Relaxed structures: V4Al5

In V4Al5, one V atom in 12 was replaced by Mn, Nb or W. All runs used one cell of 27 atoms, in which the atoms and the lattice relaxed.

Mn substituting for V in V4Al5 (I4/mmm), 1 in 12, spin-polarized, relaxed in r2SCAN (doubtful):
{"group": "Imm2", "cell": {"a": 8.565, "b": 10.909, "c": 8.526}, "sites": [["Al", "2a", 0, 0, 0.002], ["Al", "4c", 0.1715, 0.5, 0.1625], ["Al", "4c", 0.1732, 0.5, 0.8352], ["Al", "4d", 0, 0.3292, 0.0006], ["Al", "8e", 0.1659, 0.163, 0.1738], ["Al", "8e", 0.1683, 0.1652, 0.8272], ["Mn", "2a", 0, 0, 0.3366], ["V", "2a", 0, 0, 0.6658], ["V", "4c", 0.1743, 0.5, 0.4985], ["V", "4d", 0, 0.3356, 0.6762], ["V", "4d", 0, 0.3368, 0.323], ["V", "8e", 0.1766, 0.1764, 0.4999]]}

Mn substituting for V in V4Al5 (I4/mmm), 1 in 12, spin-polarized, relaxed in PBEsol:
{"group": "Imm2", "cell": {"a": 8.368, "b": 10.756, "c": 8.429}, "sites": [["Al", "2a", 0, 0, 0.0011], ["Al", "4c", 0.1727, 0.5, 0.8336], ["Al", "4c", 0.1759, 0.5, 0.1656], ["Al", "4d", 0, 0.3315, 0.999], ["Al", "8e", 0.1676, 0.1644, 0.8266], ["Al", "8e", 0.1691, 0.1657, 0.1726], ["Mn", "2a", 0, 0, 0.6687], ["V", "2a", 0, 0, 0.3417], ["V", "4c", 0.1656, 0.5, 0.5], ["V", "4d", 0, 0.336, 0.6676], ["V", "4d", 0, 0.3368, 0.3292], ["V", "8e", 0.1638, 0.1736, 0.5005]]}

Nb substituting for V in V4Al5 (I4/mmm), 1 in 12, relaxed in r2SCAN:
{"group": "Imm2", "cell": {"a": 8.512, "b": 10.779, "c": 8.491}, "sites": [["Al", "2a", 0, 0, 0.997], ["Al", "4c", 0.1669, 0.5, 0.8293], ["Al", "4c", 0.1701, 0.5, 0.1714], ["Al", "4d", 0, 0.3335, 0.9997], ["Al", "8e", 0.1702, 0.1661, 0.8301], ["Al", "8e", 0.1732, 0.169, 0.1684], ["Nb", "2a", 0, 0, 0.3278], ["V", "2a", 0, 0, 0.6715], ["V", "4c", 0.1698, 0.5, 0.5016], ["V", "4d", 0, 0.3317, 0.6674], ["V", "4d", 0, 0.3326, 0.3313], ["V", "8e", 0.1713, 0.1685, 0.502]]}

Nb substituting for V in V4Al5 (I4/mmm), 1 in 12, relaxed in PBEsol:
{"group": "Imm2", "cell": {"a": 8.496, "b": 10.711, "c": 8.48}, "sites": [["Al", "2a", 0, 0, 0.9972], ["Al", "4c", 0.167, 0.5, 0.8291], ["Al", "4c", 0.1701, 0.5, 0.1715], ["Al", "4d", 0, 0.3335, 0.9996], ["Al", "8e", 0.1703, 0.1661, 0.8301], ["Al", "8e", 0.1732, 0.169, 0.1686], ["Nb", "2a", 0, 0, 0.3292], ["V", "2a", 0, 0, 0.6693], ["V", "4c", 0.1673, 0.5, 0.5016], ["V", "4d", 0, 0.3314, 0.665], ["V", "4d", 0, 0.3323, 0.3337], ["V", "8e", 0.1689, 0.1687, 0.5021]]}

Nb substituting for V in V4Al5 (I4/mmm), 1 in 12, relaxed in HSE06:
{"group": "Imm2", "cell": {"a": 8.484, "b": 10.768, "c": 8.457}, "sites": [["Al", "2a", 0, 0, 0.9975], ["Al", "4c", 0.1676, 0.5, 0.8287], ["Al", "4c", 0.1708, 0.5, 0.1716], ["Al", "4d", 0, 0.3335, 0.9995], ["Al", "8e", 0.1706, 0.1659, 0.8298], ["Al", "8e", 0.174, 0.169, 0.1687], ["Nb", "2a", 0, 0, 0.3276], ["V", "2a", 0, 0, 0.6734], ["V", "4c", 0.1706, 0.5, 0.5013], ["V", "4d", 0, 0.331, 0.6686], ["V", "4d", 0, 0.3325, 0.3297], ["V", "8e", 0.1725, 0.1693, 0.5022]]}

W substituting for V in V4Al5 (I4/mmm), 1 in 12, relaxed in r2SCAN:
{"group": "Imm2", "cell": {"a": 8.497, "b": 10.704, "c": 8.489}, "sites": [["Al", "2a", 0, 0, 0.9997], ["Al", "4c", 0.1686, 0.5, 0.8296], ["Al", "4c", 0.1694, 0.5, 0.1712], ["Al", "4d", 0, 0.3331, 0.9998], ["Al", "8e", 0.1701, 0.1662, 0.8301], ["Al", "8e", 0.1721, 0.1671, 0.1692], ["V", "2a", 0, 0, 0.6695], ["V", "4c", 0.1668, 0.5, 0.5], ["V", "4d", 0, 0.3318, 0.3309], ["V", "4d", 0, 0.3322, 0.668], ["V", "8e", 0.1697, 0.1676, 0.5009], ["W", "2a", 0, 0, 0.3307]]}

W substituting for V in V4Al5 (I4/mmm), 1 in 12, relaxed in PBEsol:
{"group": "Imm2", "cell": {"a": 8.484, "b": 10.65, "c": 8.475}, "sites": [["Al", "2a", 0, 0, 0.9996], ["Al", "4c", 0.1687, 0.5, 0.8299], ["Al", "4c", 0.1696, 0.5, 0.171], ["Al", "4d", 0, 0.3327, 0.9999], ["Al", "8e", 0.1702, 0.166, 0.8298], ["Al", "8e", 0.1723, 0.167, 0.1694], ["V", "2a", 0, 0, 0.6667], ["V", "4c", 0.164, 0.5, 0.5002], ["V", "4d", 0, 0.3316, 0.3332], ["V", "4d", 0, 0.3321, 0.6662], ["V", "8e", 0.1676, 0.1683, 0.5009], ["W", "2a", 0, 0, 0.3325]]}

W substituting for V in V4Al5 (I4/mmm), 1 in 12, relaxed in HSE06:
{"group": "Imm2", "cell": {"a": 8.464, "b": 10.704, "c": 8.452}, "sites": [["Al", "2a", 0, 0, 0.0004], ["Al", "4c", 0.1689, 0.5, 0.8287], ["Al", "4c", 0.1699, 0.5, 0.1717], ["Al", "4d", 0, 0.3329, 0.9995], ["Al", "8e", 0.1706, 0.1658, 0.83], ["Al", "8e", 0.1729, 0.167, 0.1694], ["V", "2a", 0, 0, 0.6708], ["V", "4c", 0.1674, 0.5, 0.4995], ["V", "4d", 0, 0.3306, 0.6687], ["V", "4d", 0, 0.3314, 0.3294], ["V", "8e", 0.1708, 0.1686, 0.5012], ["W", "2a", 0, 0, 0.3315]]}
